Crystal record: MoNbN2 (Cmc21)

This crystal was built from TaNbN2 (Cmc21; itself made from TaN by substitution) by replacing Ta by Mo.

How was it computed?
The geometry is from PBEsol (420 eV cutoff) under symmetry constraints. Values from the machine-learned potential PET-OMat-S follow a separate relaxation.

Computing times, on virtual CPUs of a shared Intel Xeon (Granite Rapids) server
Method | k-points | One run
PBEsol | 9×9×8 | 83 s on 1 CPU
r2SCAN+D3(BJ) | 9×9×8 | 2.2 min on 1 CPU
HSE06 | 5×5×4 | 70 s on 4 CPUs
PET-OMat-S | n/a | under 1 s on 1 CPU
One run is the wall time to compute the 8-atom cell from scratch, at fixed geometry with those k-points, plus any analysis of its bands, orbitals and charges, which differs between methods.

The density of states is a broadened average over interpolated bands, and can be 20% or more from the value at the Fermi level itself.

What does the calculation predict?
Property | PBEsol | PET-OMat-S
Formation energy (eV/atom) | −0.932 | −0.784
Volume per atom (Å³) | 10.26 | 10.61
Bulk modulus (GPa) | 358 | 336
Density of states at E_F (states/eV per atom) | 0.45 | n/a
Shear modulus (GPa) | 210 | 185
Debye temperature from elasticity (K) | 745 | 703
Highest phonon at Γ (cm⁻¹) | 597 | 598

It has no band gap in PBEsol, and the states at the Fermi level are mainly Mo d and Nb d.

What is known of its stability?
At 0 K, PBEsol finds no imaginary vibration at the zone centre.

Where are the atoms?
The crystal is orthorhombic, Cmc21 (No. 36), with a = 5.665 Å, b = 5.777 Å, c = 5.017 Å. Its sites are N 8b (0.249, 0.124, 0.167); Nb 4a (0, 0.128, 0.500); Mo 4a (0, 0.374, 0.000).